Crystal record: Hf3S2SeTe3 (P31m)

The starting structure is that of HfSTe (P3m1), with 1/3 of the S replaced by Se in one ordered arrangement.

The geometry is from r2SCAN+D3(BJ) (our DFT code, 500 eV cutoff) under symmetry constraints. Single-point runs followed with the hybrid HSE06+D3(BJ) (VASP) and TM (VASP). Values from rVV10 (our DFT code) follow a separate relaxation.

Computing times, on virtual CPUs of a shared AMD EPYC server
Method | k-points | One run
r2SCAN+D3(BJ) (our DFT code) | 5×5×5 | 1.7 min on 1 CPU
r2SCAN+D3(BJ) (VASP) | 5×5×5 | not given
rVV10 (our DFT code) | 5×5×5 | 65 s on 1 CPU
TM (VASP) | 5×5×5 | not given
r2SCAN+rVV10 (VASP) | 5×5×5 | not given
HSE06+D3(BJ) (VASP) | 3×3×3 | not given
HSE06+D3(BJ) (our DFT code) | 3×3×3 | 72 s on 2 CPUs
sX-LDA (VASP) | 3×3×3 | not given
One run is the wall time to compute the 9-atom cell from scratch, at fixed geometry with those k-points, plus any analysis of its bands, orbitals and charges, which differs between methods.

Spin-orbit coupling is left out of the properties listed below, though the crystal holds Te. The formation energy's elemental references include the S8 molecule. TM is Tao and Mo's meta-GGA, which comes from an expansion of the density matrix. TM typically makes a semiconductor's gap 1.0 eV too narrow. The density of states is a broadened average over interpolated bands, and can be 20% or more from the value at the Fermi level itself.

Property | Method and value
Band gap (eV) | r2SCAN+D3(BJ) gives 0.07, HSE06+D3(BJ) gives 0.32, rVV10 gives 0.00, TM gives 0.00
Formation energy (eV/atom) | r2SCAN+D3(BJ) gives −1.366, rVV10 gives −1.145
Volume per atom (Å³) | r2SCAN+D3(BJ) gives 27.10, rVV10 gives 27.56
Bulk modulus (GPa) | rVV10 gives 32
Density of states at E_F (states/eV per atom) | rVV10 gives 0.20, TM gives 0.16
Shear modulus (GPa) | rVV10 gives 20
Highest phonon at Γ (cm⁻¹) | rVV10 gives 266

At 0 K, rVV10 finds no imaginary vibration at the zone centre.

{"space_group": "P31m (No. 157)", "abc_angstrom": [6.614, 6.614, 6.439], "angles": [90, 90, 120], "sites": [["S", "2b", 0.3333, 0.6667, 0.227], ["Se", "1a", 0, 0, 0.2524], ["Te", "3c", 0, 0.6684, 0.7382], ["Hf", "3c", 0, 0.338, 0.0264]]}